Trigonal In4NAsBi2 from first principles

In4NAsBi2 was built from Ga4NAsSb2 (P3m1; itself made from GaAs by substitution) by replacing Ga by In, then replacing Sb by Bi.

Method
Structure relaxed by r2SCAN in the program VASP. Relaxed separately: PBEsol (VASP) and the machine-learned potential PET-OMat-S.

Computing times, on virtual CPUs of a shared Intel Xeon server
Method | k-points | One run
r2SCAN (VASP) | 10×10×3 | not given
r2SCAN (GPAW) | 10×10×3 | 28 min on 8 CPUs
PBEsol (VASP) | 10×10×3 | not given
SCAN (VASP) | 10×10×3 | not given
HSE06 (VASP) | 6×6×2 | not given
PET-OMat-S | n/a | under 1 s on 1 CPU
One run is the wall time to compute the 8-atom cell from scratch, at fixed geometry with those k-points, plus any analysis of its bands, orbitals and charges, which differs between methods.

A machine-learned potential finds that this structure, once disturbed, distorts and gains at least 90 meV per atom. The density of states is a broadened average over interpolated bands, and can be 20% or more from the value at the Fermi level itself.

Structure
The crystal is trigonal (P3m1). Its primitive cell in extended XYZ format, in Å:
8
Lattice="4.2974 0 0 -2.1487 3.7216 0 0 0 14.7373" pbc="T T T"
N 0 0 13.804
In 2.149 1.241 7.342
In 0 0 3.802
In 2.149 1.241 14.202
In 0 0 11.662
As 0 0 6.448
Bi 2.149 1.241 2.453
Bi 2.149 1.241 10.259

Properties
Property | Method and value
Formation energy (eV/atom) | r2SCAN gives 0.129, PBEsol gives 0.238, PET-OMat-S gives 0.212
Volume per atom (Å³) | r2SCAN gives 29.46, PBEsol gives 28.90, PET-OMat-S gives 30.70
Density of states at E_F (states/eV per atom) | r2SCAN gives 0.27, PBEsol gives 0.36

It has no band gap in r2SCAN.

Stability
At 0 K, PET-OMat-S finds almost no stiffness against one strain. In r2SCAN it is unstable against its elements.